Relaxed structures: HfNbC2

Films of HfNbC2 with (010) faces were cut to different thicknesses. Each has the bulk's composition, and bare surfaces. The in-plane lattice was held at the bulk's, and all atoms relaxed.

The (010) surface of HfNbC2 (Pmmn), 4.6 Å film, relaxed in PBE (VASP):
8
Lattice="6.4517 0 0 0 3.2191 0 0 0 15.2849" pbc="T T F"
Hf 4.017 0 6.539
C 2.375 1.61 6.488
C 5.681 1.61 6.507
Nb 0.819 0 6.651
Nb 5.632 1.61 8.634
Hf 2.435 1.61 8.746
C 0.771 0 8.778
C 4.077 0 8.797

The (010) surface of HfNbC2 (Pmmn), 6.9 Å film, relaxed in PBE (VASP):
12
Lattice="6.4517 0 0 0 3.2191 0 0 0 17.5698" pbc="T T F"
C 2.37 1.61 6.468
C 5.683 1.61 6.498
Hf 4.033 0 6.568
Nb 0.798 0 6.683
C 0.79 0 8.785
C 4.062 0 8.785
Hf 2.44 1.61 8.785
Nb 5.644 1.61 8.785
Nb 0.798 0 10.887
Hf 4.033 0 11.001
C 2.37 1.61 11.102
C 5.683 1.61 11.072

The (010) surface of HfNbC2 (Pmmn), 9.1 Å film, relaxed in PBE (VASP):
16
Lattice="6.4517 0 0 0 3.2191 0 0 0 19.8547" pbc="T T F"
C 2.372 1.61 6.472
C 5.684 1.61 6.501
Hf 4.038 0 6.553
Nb 0.796 0 6.684
C 4.062 0 8.74
C 0.798 0 8.758
Hf 2.429 1.61 8.814
Nb 5.664 1.61 8.849
Nb 0.787 0 11.006
Hf 4.023 0 11.04
C 2.39 1.61 11.115
C 5.654 1.61 11.097
Nb 5.656 1.61 13.171
Hf 2.414 1.61 13.302
C 0.767 0 13.354
C 4.079 0 13.382
